Cubic PtIr3Al4 from first principles

PtIr3Al4 was derived from PtNi3Al4 (Im-3m; itself made from NiAl by substitution) by replacing Ni by Ir.

r2SCAN: meta-GGA DFT (our DFT code), gave the structure
HSE06: hybrid DFT (our DFT code), relaxed for itself
PBEsol: plane-wave DFT (our DFT code), relaxed for itself
MACE-MPA-0: machine-learned potential, relaxed for itself

Computing times, on virtual CPUs of a shared AMD EPYC server
Method | k-points | One run
r2SCAN (our DFT code) | 9×9×9 | 33 s on 1 CPU
r2SCAN (VASP) | 9×9×9 | not given
PBEsol (our DFT code) | 9×9×9 | 17 s on 1 CPU
LAK (VASP) | 9×9×9 | not given
OFR2 (VASP) | 9×9×9 | not given
HISS (our DFT code) | 7×7×7 | 48 s on 4 CPUs
HSE06 (our DFT code) | 7×7×7 | 43 s on 4 CPUs
RPA@PBEsol (VASP) | n/a | not given
MACE-MPA-0 | n/a | 1.4 s on 1 CPU
One run is the wall time to compute the 8-atom cell from scratch, at fixed geometry with those k-points, plus any analysis of its bands, orbitals and charges, which differs between methods. The RPA's time for a cell covers about twenty starts of its program, on the primitive cell and several k-meshes, which count as one run.

A machine-learned potential finds that this structure, once disturbed, distorts and gains at least 15 meV per atom. HSE06 tends to make a metal's bands too wide and its moments too large, so a GGA is often nearer to measurement. The density of states is a broadened average over interpolated bands, and can be 20% or more from the value at the Fermi level itself.

The crystal is cubic (Im-3m). Its primitive cell in extended XYZ format, in Å:
8
Lattice="-3.0127 3.0127 3.0127 3.0127 -3.0127 3.0127 3.0127 3.0127 -3.0127" pbc="T T T"
Al 1.506 1.506 -1.506
Al -1.506 1.506 1.506
Al 1.506 -1.506 1.506
Al 1.506 1.506 1.506
Ir 0 0 3.013
Ir 3.013 0 0
Ir 0 3.013 0
Pt 0 0 0

At 0 K, r2SCAN finds it unstable against strain. The RPA's numerical error is about 5 meV per atom in a crystal with a clear gap and 15 in one without (40 in a magnetic metal), or at times three times that, so it doesn't resolve smaller differences. In RPA@PBEsol (VASP), at the r2SCAN geometry and so with some strain energy, this crystal's formation energy from the elements is −0.914 eV/atom.

Property | r2SCAN | HSE06 | PBEsol | MACE-MPA-0
Formation energy (eV/atom) | −0.983 | −1.093 | −0.892 | −0.921
Volume per atom (Å³) | 13.67 | 13.57 | 13.62 | 13.90
Density of states at E_F (states/eV per atom) | 0.50 | 0.36 | 0.54 | n/a
Highest phonon at Γ (cm⁻¹) | n/a | 327 | 326 | 298

It has no band gap in r2SCAN. It has none in HISS or HSE06 either.